Relaxed structures: Ni3Cu3Sn2

One point defect at a time was put into Ni3Cu3Sn2: Sn-on-Ni antisite (next to 4 Cu, 4 Ni and 4 Sn); Ni vacancy (next to 6 Cu, 2 Ni and 4 Sn). The perfect cell has 32 atoms. Its lattice was held, and the atoms relaxed.

Ni3Cu3Sn2 (Pmmm), relaxed in r2SCAN:
{"group": "Pmmm", "cell": {"a": 3.807, "b": 3.815, "c": 7.262}, "sites": [["Cu", "1f", 0.5, 0.5, 0], ["Cu", "2s", 0.5, 0, 0.2518], ["Ni", "1c", 0, 0, 0.5], ["Ni", "2r", 0, 0.5, 0.2492], ["Sn", "1a", 0, 0, 0], ["Sn", "1h", 0.5, 0.5, 0.5]]}

Ni3Cu3Sn2 (Pmmm), relaxed in r2SCAN+rVV10:
{"group": "Pmmm", "cell": {"a": 3.791, "b": 3.799, "c": 7.236}, "sites": [["Cu", "1f", 0.5, 0.5, 0], ["Cu", "2s", 0.5, 0, 0.2517], ["Ni", "1c", 0, 0, 0.5], ["Ni", "2r", 0, 0.5, 0.2492], ["Sn", "1a", 0, 0, 0], ["Sn", "1h", 0.5, 0.5, 0.5]]}

A neutral Sn-on-Ni antisite (next to 4 Cu, 4 Ni and 4 Sn) in Ni3Cu3Sn2 (Pmmm), 32-atom cell, relaxed in r2SCAN:
{"group": "Fmmm", "cell": {"a": 7.63, "b": 14.524, "c": 15.226}, "sites": [["Cu", "16j", 0.25, 0.25, 0.1227], ["Cu", "16m", 0, 0.125, 0.1285], ["Cu", "16m", 0, 0.1284, 0.3765], ["Ni", "4b", 0, 0, 0.5], ["Ni", "8i", 0, 0, 0.2435], ["Ni", "16k", 0.25, 0.1301, 0.25], ["Ni", "16o", 0.2467, 0.1219, 0.5], ["Sn", "4a", 0, 0, 0], ["Sn", "8c", 0, 0.25, 0.25], ["Sn", "8h", 0, 0.2475, 0], ["Sn", "16n", 0.2319, 0, 0.3655]]}

A neutral Sn-on-Ni antisite (next to 4 Cu, 4 Ni and 4 Sn) in Ni3Cu3Sn2 (Pmmm), 32-atom cell, relaxed in PBEsol:
{"group": "Fmmm", "cell": {"a": 7.574, "b": 14.571, "c": 15.102}, "sites": [["Cu", "16j", 0.25, 0.25, 0.1228], ["Cu", "16m", 0, 0.1249, 0.3716], ["Cu", "16m", 0, 0.1286, 0.1236], ["Ni", "4a", 0, 0, 0], ["Ni", "8i", 0, 0, 0.2574], ["Ni", "16k", 0.25, 0.13, 0.25], ["Ni", "16o", 0.2461, 0.1221, 0], ["Sn", "4b", 0, 0, 0.5], ["Sn", "8c", 0, 0.25, 0.25], ["Sn", "8h", 0, 0.2471, 0.5], ["Sn", "16n", 0.2308, 0, 0.1344]]}

A neutral Sn-on-Ni antisite (next to 4 Cu, 4 Ni and 4 Sn) in Ni3Cu3Sn2 (Pmmm), 32-atom cell, relaxed in r2SCAN+rVV10:
{"group": "Fmmm", "cell": {"a": 7.599, "b": 14.471, "c": 15.162}, "sites": [["Cu", "16j", 0.25, 0.25, 0.1228], ["Cu", "16m", 0, 0.125, 0.3716], ["Cu", "16m", 0, 0.1284, 0.1236], ["Ni", "4a", 0, 0, 0], ["Ni", "8i", 0, 0, 0.2564], ["Ni", "16k", 0.25, 0.13, 0.25], ["Ni", "16o", 0.2466, 0.122, 0], ["Sn", "4b", 0, 0, 0.5], ["Sn", "8c", 0, 0.25, 0.25], ["Sn", "8h", 0, 0.2475, 0.5], ["Sn", "16n", 0.2319, 0, 0.1344]]}

A neutral Ni vacancy (next to 6 Cu, 2 Ni and 4 Sn) in Ni3Cu3Sn2 (Pmmm), 32-atom cell, relaxed in r2SCAN:
{"group": "Fmm2", "cell": {"a": 7.63, "b": 15.226, "c": 14.524}, "sites": [["Cu", "8c", 0, 0.1247, 0.7507], ["Cu", "8c", 0, 0.1251, 0.2509], ["Cu", "16e", 0.2426, 0.1277, 0.6242], ["Cu", "16e", 0.2462, 0.1235, 0.8761], ["Ni", "4a", 0, 0, 0.368], ["Ni", "4a", 0, 0, 0.6232], ["Ni", "4a", 0, 0, 0.8762], ["Ni", "8b", 0.25, 0.25, 0.4994], ["Ni", "8c", 0, 0.2459, 0.8771], ["Ni", "8c", 0, 0.2459, 0.1257], ["Ni", "8d", 0.2434, 0, 0.498], ["Sn", "8b", 0.25, 0.25, 0.2518], ["Sn", "8c", 0, 0.1191, 0.0057], ["Sn", "8c", 0, 0.1261, 0.4975], ["Sn", "8d", 0.2493, 0, 0.2461]]}

A neutral Ni vacancy (next to 6 Cu, 2 Ni and 4 Sn) in Ni3Cu3Sn2 (Pmmm), 32-atom cell, relaxed in PBEsol:
{"group": "Fmm2", "cell": {"a": 7.574, "b": 15.102, "c": 14.571}, "sites": [["Cu", "8c", 0, 0.1245, 0.7492], ["Cu", "8c", 0, 0.1253, 0.2493], ["Cu", "16e", 0.2423, 0.1277, 0.8757], ["Cu", "16e", 0.2461, 0.1235, 0.624], ["Ni", "4a", 0, 0, 0.1319], ["Ni", "4a", 0, 0, 0.6239], ["Ni", "4a", 0, 0, 0.8766], ["Ni", "8b", 0.25, 0.25, 0.0006], ["Ni", "8c", 0, 0.2459, 0.623], ["Ni", "8c", 0, 0.2459, 0.3742], ["Ni", "8d", 0.243, 0, 0.0021], ["Sn", "8b", 0.25, 0.25, 0.2482], ["Sn", "8c", 0, 0.1189, 0.4939], ["Sn", "8c", 0, 0.1261, 0.0026], ["Sn", "8d", 0.2484, 0, 0.2542]]}

A neutral Ni vacancy (next to 6 Cu, 2 Ni and 4 Sn) in Ni3Cu3Sn2 (Pmmm), 32-atom cell, relaxed in r2SCAN+rVV10:
{"group": "Fmm2", "cell": {"a": 7.599, "b": 15.162, "c": 14.471}, "sites": [["Cu", "8c", 0, 0.1246, 0.7494], ["Cu", "8c", 0, 0.1252, 0.2492], ["Cu", "16e", 0.2427, 0.1277, 0.8757], ["Cu", "16e", 0.2461, 0.1234, 0.624], ["Ni", "4a", 0, 0, 0.1317], ["Ni", "4a", 0, 0, 0.6241], ["Ni", "4a", 0, 0, 0.8767], ["Ni", "8b", 0.25, 0.25, 0.0007], ["Ni", "8c", 0, 0.2458, 0.6229], ["Ni", "8c", 0, 0.2461, 0.3743], ["Ni", "8d", 0.2437, 0, 0.0016], ["Sn", "8b", 0.25, 0.25, 0.2481], ["Sn", "8c", 0, 0.1189, 0.4942], ["Sn", "8c", 0, 0.1261, 0.0025], ["Sn", "8d", 0.2486, 0, 0.2542]]}
